Relaxed structures: Y6ScInN8

A uniaxial stress strained Y6ScInN8 along [001]. Positive strain is tensile. Indices refer to the conventional cell of the ordered crystal (C2/m). On the hexagonal axes of the simpler crystal in which Sc and In aren't told apart, [001] is of the type <10-10>. The atoms and the rest of the lattice relaxed, so that the only stress is the imposed one.

Y6ScInN8 (C2/m), +0.75% uniaxial strain along [001], relaxed in PBE (VASP):
{"group": "C2/m", "cell": {"a": 22.267, "b": 3.42, "c": 5.991, "beta": 95.56}, "sites": [["In", "2d", 0, 0.5, 0.5], ["N", "4i", 0.0594, 0.5, 0.171], ["N", "4i", 0.0597, 0, 0.6918], ["N", "4i", 0.1853, 0.5, 0.558], ["N", "4i", 0.1865, 0, 0.0622], ["Sc", "2a", 0, 0, 0], ["Y", "4i", 0.1213, 0, 0.3713], ["Y", "4i", 0.1218, 0.5, 0.8717], ["Y", "4i", 0.2498, 0.5, 0.2499]]}

Y6ScInN8 (C2/m), +1.5% uniaxial strain along [001], relaxed in PBE (VASP):
{"group": "C2/m", "cell": {"a": 22.246, "b": 3.413, "c": 6.035, "beta": 95.75}, "sites": [["In", "2d", 0, 0.5, 0.5], ["N", "4i", 0.0596, 0.5, 0.1694], ["N", "4i", 0.0596, 0, 0.6903], ["N", "4i", 0.1853, 0.5, 0.5575], ["N", "4i", 0.1865, 0, 0.0615], ["Sc", "2a", 0, 0, 0], ["Y", "4i", 0.1213, 0, 0.3707], ["Y", "4i", 0.1218, 0.5, 0.8713], ["Y", "4i", 0.2498, 0.5, 0.25]]}

Y6ScInN8 (C2/m), +2.25% uniaxial strain along [001], relaxed in PBE (VASP):
{"group": "C2/m", "cell": {"a": 22.226, "b": 3.407, "c": 6.08, "beta": 95.96}, "sites": [["In", "2d", 0, 0.5, 0.5], ["N", "4i", 0.0595, 0, 0.6888], ["N", "4i", 0.0597, 0.5, 0.1677], ["N", "4i", 0.1853, 0.5, 0.557], ["N", "4i", 0.1865, 0, 0.0609], ["Sc", "2a", 0, 0, 0], ["Y", "4i", 0.1212, 0, 0.3701], ["Y", "4i", 0.1218, 0.5, 0.8709], ["Y", "4i", 0.2498, 0.5, 0.25]]}

Y6ScInN8 (C2/m), +2.25% uniaxial strain along [001], other dimensions held, relaxed in PBE (VASP):
{"group": "C2/m", "cell": {"a": 22.296, "b": 3.426, "c": 6.08, "beta": 95.51}, "sites": [["In", "2d", 0, 0.5, 0.5], ["N", "4i", 0.0596, 0.5, 0.1692], ["N", "4i", 0.0597, 0, 0.6904], ["N", "4i", 0.1853, 0.5, 0.5574], ["N", "4i", 0.1865, 0, 0.0616], ["Sc", "2a", 0, 0, 0], ["Y", "4i", 0.1213, 0, 0.3708], ["Y", "4i", 0.1218, 0.5, 0.8715], ["Y", "4i", 0.2498, 0.5, 0.2499]]}
